Monoclinic Rb2Ge2Se5 from first principles

This crystal was modelled from K2Ge2Se5 (P21/c) by replacing K by Rb.

We optimised the atoms and lattice with plane-wave HSE06 in our DFT code, keeping the symmetry. For comparison we relaxed it with r2SCAN (our DFT code).

Computing times, on virtual CPUs of a shared AMD EPYC server
Method | k-points | One run
HSE06 (our DFT code) | 2×2×1 | 1.7 min on 16 CPUs
r2SCAN (our DFT code) | 2×2×1 | 67 s on 16 CPUs
r2SCAN+rVV10 (our DFT code) | 2×2×1 | 35 s on 16 CPUs
One run is the wall time to compute the 72-atom cell from scratch, at fixed geometry with those k-points, plus any analysis of its bands, orbitals and charges, which differs between methods.

Monoclinic, P21/c (No. 14), with a = 10.350 Å, b = 10.328 Å, c = 24.623 Å, β = 93.9°
Rb 4e (0.1621, 0.8649, 0.1562), 4e (0.3118, 0.3370, 0.2570), 4e (0.4197, 0.4897, 0.1034), 4e (0.3018, 0.3867, 0.4926)
Ge 4e (0.1637, 0.0612, 0.3770), 4e (0.7225, 0.2452, 0.1891), 4e (0.7303, 0.2693, 0.0340), 4e (0.0423, 0.2567, 0.1228)
Se 4e (0.3763, 0.7985, 0.0451), 4e (0.0607, 0.6682, 0.3017), 4e (0.0525, 0.4856, 0.1292), 4e (0.9443, 0.1861, 0.0378), 4e (0.1621, 0.2802, 0.3720), 4e (0.7257, 0.4995, 0.0382), 4e (0.6129, 0.1786, 0.1052), 4e (0.2529, 0.1897, 0.1291), 4e (0.6142, 0.1703, 0.2603), 4e (0.7166, 0.4766, 0.1950)

Band gap (eV): HSE06 gives 2.93, r2SCAN gives 2.33
Formation energy (eV/atom): HSE06 gives −0.795, r2SCAN gives −0.825
Volume per atom (Å³): HSE06 gives 36.47, r2SCAN gives 35.26

In HSE06 the gap is direct. Local-orbital vdW-DF-C09 in the program SIESTA disagrees on the band gap, giving 1.54 eV.

A sample of this composition has been made, with a cell that fits C2/c (quoted by Wikipedia (n.d.)).

At 0 K, PBEsol in our DFT code finds a vibration that is very soft or unstable.